Relaxed structures: CsCeCdSe3

In CsCeCdSe3, one Cs atom in 6 was replaced by K, Rb or Ba. All runs used one cell of 36 atoms, in which the atoms and the lattice relaxed.

CsCeCdSe3 (Cmcm), spin-polarized, relaxed in PBEsol:
{"group": "Cmcm", "cell": {"a": 4.358, "b": 15.793, "c": 11.258}, "sites": [["Cd", "4c", 0, 0.464, 0.75], ["Ce", "4a", 0, 0, 0], ["Cs", "4c", 0, 0.2549, 0.25], ["Se", "4c", 0, 0.0637, 0.75], ["Se", "8f", 0, 0.3784, 0.5531]]}

Rb substituting for Cs in CsCeCdSe3 (Cmcm), 1 in 6, spin-polarized, relaxed in PBEsol:
{"group": "Amm2", "cell": {"a": 11.257, "b": 13.066, "c": 15.704}, "sites": [["Cd", "2a", 0, 0, 0.8692], ["Cd", "2b", 0.5, 0, 0.7969], ["Cd", "4d", 0, 0.1674, 0.3683], ["Cd", "4e", 0.5, 0.1664, 0.2974], ["Ce", "4c", 0.2496, 0, 0.3342], ["Ce", "8f", 0.2498, 0.1667, 0.8334], ["Cs", "2b", 0.5, 0, 0.0786], ["Cs", "4d", 0, 0.1665, 0.0882], ["Cs", "4e", 0.5, 0.1669, 0.5788], ["Rb", "2a", 0, 0, 0.5857], ["Se", "2a", 0, 0, 0.2692], ["Se", "2b", 0.5, 0, 0.3977], ["Se", "4c", 0.1968, 0, 0.9555], ["Se", "4c", 0.3028, 0, 0.7113], ["Se", "4d", 0, 0.1654, 0.7679], ["Se", "4e", 0.5, 0.1666, 0.8972], ["Se", "8f", 0.1954, 0.1666, 0.4562], ["Se", "8f", 0.3028, 0.1663, 0.2116]]}

Ba substituting for Cs in CsCeCdSe3 (Cmcm), 1 in 6, spin-polarized, relaxed in PBEsol:
{"group": "Amm2", "cell": {"a": 11.23, "b": 13.123, "c": 15.376}, "sites": [["Ba", "2a", 0, 0, 0.5762], ["Cd", "2a", 0, 0, 0.8683], ["Cd", "2b", 0.5, 0, 0.7955], ["Cd", "4d", 0, 0.169, 0.3615], ["Cd", "4e", 0.5, 0.1662, 0.298], ["Ce", "4c", 0.2492, 0, 0.3344], ["Ce", "8f", 0.249, 0.1673, 0.8351], ["Cs", "2b", 0.5, 0, 0.0796], ["Cs", "4d", 0, 0.1622, 0.088], ["Cs", "4e", 0.5, 0.1671, 0.5798], ["Se", "2a", 0, 0, 0.2661], ["Se", "2b", 0.5, 0, 0.3994], ["Se", "4c", 0.1963, 0, 0.9582], ["Se", "4c", 0.2987, 0, 0.7097], ["Se", "4d", 0, 0.1611, 0.7614], ["Se", "4e", 0.5, 0.1662, 0.8979], ["Se", "8f", 0.1864, 0.1616, 0.4632], ["Se", "8f", 0.3013, 0.1667, 0.211]]}
